Y4As3S (Cmmm)

Y4As3S was built from Sc4Sb3Se (Cmmm) by replacing Sb by As, then replacing Se by S, then replacing Sc by Y.

r2SCAN: meta-GGA DFT (our DFT code), gave the structure
PBEsol: plane-wave DFT (our DFT code), relaxed for itself
PET-OMAD-S: machine-learned potential, relaxed for itself

Computing times, on virtual CPUs of a shared AMD EPYC server
Method | k-points | One run
r2SCAN (our DFT code) | 6×6×10 | 75 s on 1 CPU
PBEsol (our DFT code) | 6×6×10 | 54 s on 1 CPU
r2SCAN+rVV10 (VASP) | 6×6×10 | not given
HSE06 (our DFT code) | 5×5×8 | 44 s on 6 CPUs
HISS (our DFT code) | 5×5×8 | 46 s on 6 CPUs
PET-OMAD-S | n/a | under 1 s on 1 CPU
One run is the wall time to compute the 8-atom cell from scratch, at fixed geometry with those k-points, plus any analysis of its bands, orbitals and charges, which differs between methods.

The formation energy's elemental references include the S8 molecule. The density of states is a broadened average over interpolated bands, and can be 20% or more from the value at the Fermi level itself.

{"space_group": "Cmmm (No. 65)", "abc_angstrom": [8.137, 11.503, 4.073], "angles": [90, 90, 90], "sites": [["Y", "4g", 0.2515, 0, 0], ["Y", "4j", 0, 0.2504, 0.5], ["S", "2d", 0, 0, 0.5], ["As", "2c", 0, 0.5, 0.5], ["As", "4e", 0.25, 0.25, 0]]}

Property | Method and value
Formation energy (eV/atom) | r2SCAN gives −1.996, PBEsol gives −1.764, PET-OMAD-S gives −1.765
Volume per atom (Å³) | r2SCAN gives 23.83, PBEsol gives 22.94, PET-OMAD-S gives 22.88
Bulk modulus (GPa) | PBEsol gives 87, PET-OMAD-S gives 81
Density of states within 0.4 eV of E_F (states/eV per atom) | r2SCAN gives 0.21, PBEsol gives 0.22
Shear modulus (GPa) | PBEsol gives 58, PET-OMAD-S gives 50
Debye temperature from elasticity (K) | PBEsol gives 376, PET-OMAD-S gives 350

It has no band gap in r2SCAN, and the states at the Fermi level are mainly Y d. It has none in HSE06 or HISS either.

At 0 K, r2SCAN finds no imaginary vibration at the zone centre.